Monoclinic W4S4Te3Se from first principles

This crystal was modelled from WSSe (P3m1) by replacing 75% of the Se by Te in an ordered pattern.

r2SCAN+D3(BJ): meta-GGA DFT (VASP), gave the structure
HSE06+D3(BJ): hybrid DFT (VASP), at the r2SCAN+D3(BJ) geometry
rev-vdW-DF2: plane-wave DFT (VASP), relaxed for itself

Computing times, on virtual CPUs of a shared Intel Xeon server
Method | k-points | One run
r2SCAN+D3(BJ) (VASP) | 7×7×7 | 5 min on 8 CPUs
rev-vdW-DF2 (VASP) | 7×7×7 | 3.1 min on 8 CPUs
HSE06+D3(BJ) (VASP) | 4×4×4 | 56 min on 16 CPUs
One run is the wall time to compute the 12-atom cell from scratch, at fixed geometry with those k-points, plus any analysis of its bands, orbitals and charges, which differs between methods.

Spin-orbit coupling is left out of the properties listed below, though the crystal holds Te and W. The formation energy's elemental references include the S8 molecule.

data_W4S4Te3Se
_symmetry_space_group_name_H-M 'Cm'
_symmetry_Int_Tables_number 8
_cell_length_a 27.075
_cell_length_b 3.308
_cell_length_c 5.725
_cell_angle_alpha 90
_cell_angle_beta 102.16
_cell_angle_gamma 90
loop_
_atom_site_label
_atom_site_fract_x
_atom_site_fract_y
_atom_site_fract_z
S1 0.0506 0 0.3842
S2 0.5506 0 0.884
S3 0.4359 0 0.7706
S4 0.936 0 0.2692
Te1 0.175 0 0.1757
Te2 0.6735 0 0.6725
Te3 0.3173 0 0.3171
Se1 0.8087 0 0.8078
W1 0.9933 0 0.9935
W2 0.4932 0 0.4937
W3 0.2461 0 0.583
W4 0.746 0 0.075

Method | Band gap (eV) | Formation energy (eV/atom) | Volume per atom (Å³)
r2SCAN+D3(BJ) | 0.21 | −0.528 | 20.89
HSE06+D3(BJ) | 0.46 | n/a | n/a
rev-vdW-DF2 | 0.11 | −0.506 | 20.92

The r2SCAN+D3(BJ) gap is so narrow that the bands may be crossed or inverted.

At 0 K, the machine-learned potential PET-MAD-S 1.6+D3(BJ) finds no imaginary vibration in a supercell of 24 atoms.